Crystal record: Sn5ZnO6 (P-3m1)

Sn5ZnO6 was built from Mg5ZnO6 (P-3m1; itself made from MgO by substitution) by replacing Mg by Sn.

The geometry is from PBEsol (VASP, 520 eV cutoff) under symmetry constraints. Values from the machine-learned potential SevenNet-0 follow a separate relaxation.

Computing times, on virtual CPUs of a shared server
Method | k-points | One run
PBEsol (VASP) | 13×13×2 | 2.2 min on 4 CPUs
r2SCAN+D3(BJ) (VASP) | 13×13×2 | 33 min on 2 CPUs
HSE03 (VASP) | 7×7×1 | 9.3 min on 8 CPUs
SevenNet-0 | n/a | under 1 s on 1 CPU
One run is the wall time to compute the 12-atom cell from scratch, at fixed geometry with those k-points, plus any analysis of its bands, orbitals and charges, which differs between methods.

A machine-learned potential finds that this structure, once disturbed, distorts and gains at least 298 meV per atom.

The crystal is trigonal (P-3m1). Its primitive cell in POSCAR format:
Sn5ZnO6
1.0
3.3693 0 0
-1.6846 2.9179 0
0 0 17.9387
O Sn Zn
6 5 1
Direct
0.6667 0.3333 0.0857
0.3333 0.6667 0.9143
0 0 0.7394
0.6667 0.3333 0.5606
0.3333 0.6667 0.4394
0 0 0.2606
0.3333 0.6667 0.1751
0 0 0
0.6667 0.3333 0.8249
0.3333 0.6667 0.6495
0.6667 0.3333 0.3505
0 0 0.5

Zn has 6 O at 2.23 Å; Sn has 6 O at 2.48 to 2.53 Å.

Property | PBEsol | SevenNet-0
Formation energy (eV/atom) | −0.940 | −0.880
Volume per atom (Å³) | 14.70 | 15.37

It has no band gap in PBEsol.

At 0 K, SevenNet-0 finds it unstable, with imaginary vibration at the zone centre (down to 169i cm⁻¹).